Relaxed structures: CoPd

Films of CoPd with (10-10) faces were cut to different thicknesses. Each has the bulk's composition, and bare surfaces. Indices refer to the conventional cell of the ordered crystal (R-3m). On the cubic axes of the simpler crystal in which Co and Pd aren't told apart, (10-10) is of the type {211}. The in-plane lattice was held at the bulk's, and all atoms relaxed.

The (10-10) surface of CoPd (R-3m), 3.8 Å film, spin-polarized, relaxed in PBEsol (Quantum ESPRESSO):
10
Lattice="2.6469 0 0 0 12.6777 0 0 0 16.0485" pbc="T T F"
Pd 1.323 2.108 6.612
Co 1.323 8.5 6.672
Pd 0 10.647 7.071
Co 0 4.137 7.488
Co 1.323 0 8.024
Pd 1.323 6.339 8.024
Co 0 8.54 8.56
Pd 0 2.031 8.978
Co 1.323 4.178 9.376
Pd 1.323 10.569 9.436

The (10-10) surface of CoPd (R-3m), 4.6 Å film, spin-polarized, relaxed in PBEsol (Quantum ESPRESSO):
12
Lattice="2.6469 0 0 0 12.6777 0 0 0 16.8106" pbc="T T F"
Co 1.323 8.597 6.673
Pd 1.323 2.04 6.753
Pd 0 10.685 7.218
Co 0 4.108 7.454
Pd 1.323 6.302 7.619
Co 1.323 0.023 8.226
Co 0 8.428 8.585
Pd 0 2.15 9.192
Co 1.323 4.344 9.357
Pd 1.323 10.445 9.593
Pd 0 6.412 10.058
Co 0 12.532 10.138

The (10-10) surface of CoPd (R-3m), 5.3 Å film, spin-polarized, relaxed in PBEsol (Quantum ESPRESSO):
14
Lattice="2.6469 0 0 0 12.6777 0 0 0 17.5727" pbc="T T F"
Pd 1.323 2.185 6.464
Co 1.323 8.575 6.827
Co 0 4.199 7.433
Pd 0 10.644 7.363
Pd 1.323 6.317 7.78
Co 1.323 0.025 8.132
Pd 0 2.113 8.786
Co 0 8.452 8.786
Co 1.323 4.201 9.441
Pd 1.323 10.586 9.793
Co 0 0.027 10.14
Pd 0 6.26 10.21
Co 1.323 8.329 10.745
Pd 1.323 2.041 11.108

The (10-10) surface of CoPd (R-3m), 6.1 Å film, spin-polarized, relaxed in PBEsol (Quantum ESPRESSO):
16
Lattice="2.6469 0 0 0 12.6777 0 0 0 18.3348" pbc="T T F"
Pd 1.323 2.168 6.661
Pd 0 11.121 6.88
Co 1.323 8.949 7.218
Co 0 4.225 7.403
Pd 1.323 6.399 7.595
Co 1.323 0.195 8.206
Co 0 8.141 8.981
Pd 0 2.218 9.081
Pd 1.323 10.46 9.254
Co 1.323 4.537 9.354
Co 0 12.483 10.129
Pd 0 6.278 10.74
Co 1.323 8.453 10.932
Co 0 3.729 11.116
Pd 1.323 1.556 11.455
Pd 0 10.51 11.673
